HfRhCo4 (F-43m)

This crystal was derived from NbRhNi4 (F-43m) by replacing Ni by Co, then replacing Nb by Hf.

Method
The geometry is from r2SCAN (our DFT code, 500 eV cutoff) under symmetry constraints. Values from the hybrid HSE06 (our DFT code), PBEsol (our DFT code) and the machine-learned potential MACE-MPA-0 follow a separate relaxation.

Computing times, on virtual CPUs of a shared AMD EPYC server
Method | k-points | One run
r2SCAN (our DFT code) | 11×11×11 | 1.7 min on 1 CPU
PBEsol (our DFT code) | 11×11×11 | 66 s on 1 CPU
OFR2 (VASP) | 11×11×11 | not given
r2SCAN+rVV10 (our DFT code) | 11×11×11 | 74 s on 1 CPU
HSE06 (our DFT code) | 9×9×9 | 52 s on 16 CPUs
MACE-MPA-0 | n/a | under 1 s on 1 CPU
PBEsol+DMFT (w2dynamics) | 16×16×16 | not given
One run is the wall time to compute the 6-atom cell from scratch, at fixed geometry with those k-points, plus any analysis of its bands, orbitals and charges, which differs between methods. DMFT's k-points and times are for primitive cells, which can have fewer atoms, and one run covers its bands and all the iterations of its loop.

r2SCAN tends to overstate a metal's moments. HSE06 tends to make a metal's bands too wide and its moments too large, so a GGA is often nearer to measurement. The density of states is a broadened average over interpolated bands, and can be 20% or more from the value at the Fermi level itself. The spins were started parallel, and another order may lie lower.

Properties
Formation energy (eV/atom): r2SCAN gives −0.288, HSE06 gives −0.342, PBEsol gives −0.272, MACE-MPA-0 gives −0.280
Spin moment per atom (μB): r2SCAN gives 1.18, HSE06 gives 1.21, PBEsol gives 1.03
Volume per atom (Å³): r2SCAN gives 12.75, HSE06 gives 13.31, PBEsol gives 12.40, MACE-MPA-0 gives 12.90
Bulk modulus (GPa): PBEsol gives 226, MACE-MPA-0 gives 195
Density of states at E_F (states/eV per atom): r2SCAN gives 0.87, HSE06 gives 0.57, PBEsol gives 1.29
Shear modulus (GPa): PBEsol gives 92, MACE-MPA-0 gives 81
Debye temperature from elasticity (K): PBEsol gives 407, MACE-MPA-0 gives 383
Highest phonon at Γ (cm⁻¹): r2SCAN gives 302, PBEsol gives 360, MACE-MPA-0 gives 257

It has no band gap in r2SCAN, and the states at the Fermi level are mainly Co d. It has none in HSE06 either. Dynamical mean-field theory (PBEsol+DMFT in w2dynamics; U = 7.3 eV and J = 0.88 eV on Co d; U = 4.5 eV and J = 0.67 eV on Rh d) describes the paramagnet at 600 K. Such results depend on U and J. The paramagnet is a Fermi liquid. It has a mass enhancement of 2.0 and no large unscreened d moment.

Stability
At 0 K, r2SCAN finds no imaginary vibration at the zone centre.

Structure
{"space_group": "F-43m (No. 216)", "abc_angstrom": [6.739, 6.739, 6.739], "angles": [90, 90, 90], "sites": [["Co", "16e", 0.1252, 0.1252, 0.6252], ["Hf", "4a", 0, 0, 0], ["Rh", "4c", 0.25, 0.25, 0.25]]}